Relaxed structures: Ba3Ru2BiO9

In Ba3Ru2BiO9, one O atom in 18 (next to 1 Ru) was replaced by B or N. All runs used one cell of 30 atoms, in which the atoms and the lattice relaxed.

Ba3Ru2BiO9 (P-3m1), relaxed in HSE06 (doubtful: the cells may differ in a second way, such as a distortion that only some of them made, so their differences needn't come from the stated change):
{"group": "P-3m1", "cell": {"a": 5.825, "c": 7.14}, "sites": [["Ba", "1a", 0, 0, 0], ["Ba", "2d", "1/3", "2/3", 0.3388], ["Bi", "1b", 0, 0, 0.5], ["O", "3e", 0, 0.5, 0], ["O", "6i", 0.1802, 0.3604, 0.6883], ["Ru", "2d", "1/3", "2/3", 0.8581]]}

B substituting for O (next to 1 Ru) in Ba3Ru2BiO9 (P-3m1), 1 in 18, relaxed in r2SCAN:
30
Lattice="5.893 -0.0341 0.0746 -2.976 5.0865 -0.0746 0.1847 -0.1066 14.7205" pbc="T T T"
O 2.957 -0.013 0.036
O 4.406 2.498 0.036
Ru 2.872 1.71 1.06
O 1.398 0.98 2.117
Ba -0.04 3.391 2.137
O 2.768 3.352 2.117
O 4.091 1.006 2.409
Bi 5.807 0.015 3.693
B -1.183 4.051 4.902
O 0.234 1.648 5.217
Ba 2.916 1.685 5.153
O 1.607 4.026 5.217
Ru -0.07 3.409 6.114
O -1.34 2.473 7.363
O 0.105 4.976 7.363
Ba 5.977 -0.083 7.514
O 1.749 2.358 7.58
Ru 3.135 1.558 8.585
O 4.597 0.714 9.649
Ba 0.156 3.278 9.722
O 1.861 0.748 9.81
O 3.2 3.067 9.81
Bi -2.812 4.992 10.992
Ba 3.085 1.587 12.319
O 0.054 1.779 12.34
O 1.404 4.116 12.34
O -1.305 4.122 12.494
Ru 0.112 3.304 13.561
O 1.636 2.424 14.56
Ba 6.017 -0.106 14.743

B substituting for O (next to 1 Ru) in Ba3Ru2BiO9 (P-3m1), 1 in 18, relaxed in PBEsol:
30
Lattice="5.8398 -0.0348 0.0757 -2.9501 5.04 -0.0757 0.1858 -0.1073 14.7015" pbc="T T T"
O -1.463 2.498 -0.026
O 2.945 -0.017 0.05
Ru 2.83 1.703 1.054
O 1.322 0.995 2.055
Ba -0.064 3.374 2.11
O 2.689 3.363 2.055
O 3.991 1.032 2.446
Bi 5.762 0.01 3.694
B -1.155 4.004 4.858
Ba 2.917 1.653 5.222
O 0.273 1.604 5.26
O 1.637 3.967 5.26
Ru -0.049 3.365 6.104
O -1.34 2.459 7.337
O 0.091 4.936 7.337
Ba -2.829 4.97 7.348
O 1.712 2.348 7.614
Ru 3.126 1.532 8.581
O 4.6 0.681 9.584
Ba 0.172 3.238 9.687
O 1.892 0.711 9.821
O 3.22 3.011 9.821
Bi -2.779 4.941 10.975
Ba 3.058 1.571 12.314
O 0.02 1.779 12.304
O 1.359 4.098 12.304
O -1.328 4.103 12.529
Ru 0.107 3.275 13.541
O 1.636 2.392 14.494
Ba 5.942 -0.094 14.715

B substituting for O (next to 1 Ru) in Ba3Ru2BiO9 (P-3m1), 1 in 18, relaxed in HSE06 (doubtful: the cells may differ in a second way, such as a distortion that only some of them made, so their differences needn't come from the stated change):
30
Lattice="5.8949 -0.0322 0.0822 -2.9754 5.0891 -0.0822 0.2044 -0.118 14.6487" pbc="T T T"
O 2.975 0.033 0.067
O 4.378 2.464 0.067
Ru 2.853 1.724 1.091
O 1.4 1.002 2.11
O 2.752 3.343 2.11
Ba -0.08 3.417 2.073
O 4.116 0.995 2.489
Bi 5.756 0.048 3.654
B -1.135 4.027 4.91
Ba 2.882 1.707 5.088
O 0.24 1.672 5.174
O 1.592 4.013 5.174
Ru -0.043 3.396 6.127
O -1.268 2.473 7.312
O 0.144 4.919 7.312
Ba 5.983 -0.083 7.499
O 1.809 2.327 7.541
Ru 3.168 1.542 8.527
O 4.623 0.702 9.621
O 1.881 0.704 9.728
O 3.25 3.076 9.728
Ba 0.179 3.268 9.701
Bi -2.797 4.986 10.894
Ba 3.119 1.571 12.27
O 0.052 1.755 12.281
O 1.426 4.134 12.281
O -1.239 4.087 12.476
Ru 0.134 3.294 13.479
O 1.582 2.458 14.461
Ba 5.999 -0.092 14.649

N substituting for O (next to 1 Ru) in Ba3Ru2BiO9 (P-3m1), 1 in 18, relaxed in r2SCAN:
30
Lattice="5.843 0.0142 -0.0142 -2.9092 5.0673 0.0142 -0.0357 0.0206 14.4884" pbc="T T T"
O -1.408 2.499 0.04
O 0.065 5.051 0.04
Ru 2.92 1.702 1.054
O 1.505 0.949 2.189
O 2.865 3.304 2.189
Ba 0.014 3.379 2.299
O 4.212 0.956 2.377
Bi 5.785 0.048 3.585
Ba 2.89 1.719 4.905
N -1.081 4.012 4.857
O 0.133 1.69 5.073
O 1.536 4.121 5.073
Ru -0.061 3.423 6.112
O 2.85 0.052 7.213
O 4.314 2.587 7.213
Ba 5.777 0.052 7.28
O 1.366 2.599 7.321
Ru 2.872 1.729 8.339
O 1.55 0.933 9.533
O 4.272 0.921 9.485
O 2.901 3.272 9.533
Ba -0.04 3.411 9.617
Bi 5.788 0.046 10.857
Ba 2.881 1.724 12.081
O -0.071 1.864 12.196
O 1.284 4.211 12.196
O -1.412 4.203 12.325
Ru -0.021 3.4 13.42
O 1.477 2.535 14.411
Ba -2.942 5.086 14.484

N substituting for O (next to 1 Ru) in Ba3Ru2BiO9 (P-3m1), 1 in 18, relaxed in PBEsol:
30
Lattice="5.7954 0.0112 -0.0176 -2.888 5.0246 0.0176 -0.0439 0.0253 14.4106" pbc="T T T"
O -1.37 2.461 0.065
O 0.091 4.992 0.065
Ru 2.903 1.681 1.048
O 1.448 0.959 2.136
O 2.801 3.302 2.136
Ba 0.013 3.35 2.301
O 4.127 0.975 2.405
Bi 5.771 0.025 3.585
N -1.098 3.991 4.783
Ba 2.886 1.691 4.884
O 0.143 1.681 5.082
O 1.523 4.071 5.082
Ru -0.066 3.395 6.087
O 2.798 0.061 7.148
O 4.254 2.582 7.148
Ba 5.749 0.038 7.234
O 1.342 2.582 7.323
Ru 2.851 1.711 8.276
O 4.261 0.897 9.362
O 1.57 0.903 9.503
O 2.91 3.225 9.503
Ba -0.036 3.378 9.562
Bi 5.744 0.041 10.796
Ba 2.848 1.713 12.017
O -0.117 1.876 12.11
O 1.224 4.199 12.11
O -1.45 4.194 12.315
Ru -0.031 3.375 13.356
O 1.483 2.501 14.284
Ba 5.746 0.04 14.381

N substituting for O (next to 1 Ru) in Ba3Ru2BiO9 (P-3m1), 1 in 18, relaxed in HSE06 (doubtful: the cells may differ in a second way, such as a distortion that only some of them made, so their differences needn't come from the stated change):
30
Lattice="5.8446 0.0013 0.0052 -2.9212 5.0622 -0.0052 0.0129 -0.0075 14.6045" pbc="T T T"
O 3.017 0.004 0.051
O 4.428 2.449 0.051
Ru 2.893 1.705 1.099
O 1.481 0.964 2.119
O 2.829 3.299 2.119
Ba -0.027 3.391 2.186
O 4.181 0.962 2.521
Bi 5.727 0.069 3.635
N -0.957 3.928 4.904
O 0.177 1.624 5.13
Ba 2.879 1.714 5.076
O 1.606 4.098 5.13
Ru -0.028 3.392 6.151
O 2.899 0.028 7.281
O 4.349 2.539 7.281
O 1.341 2.601 7.343
Ba 5.78 0.039 7.387
Ru 2.899 1.702 8.449
O 1.59 0.903 9.562
O 2.936 3.235 9.562
Ba -0.025 3.39 9.617
O 4.325 0.879 9.657
Bi 5.785 0.036 10.95
Ba 2.928 1.685 12.234
O -0.035 1.805 12.293
O 1.343 4.191 12.293
O -1.321 4.138 12.497
Ru 0.028 3.36 13.491
O 1.477 2.523 14.469
Ba 5.835 0.007 14.562
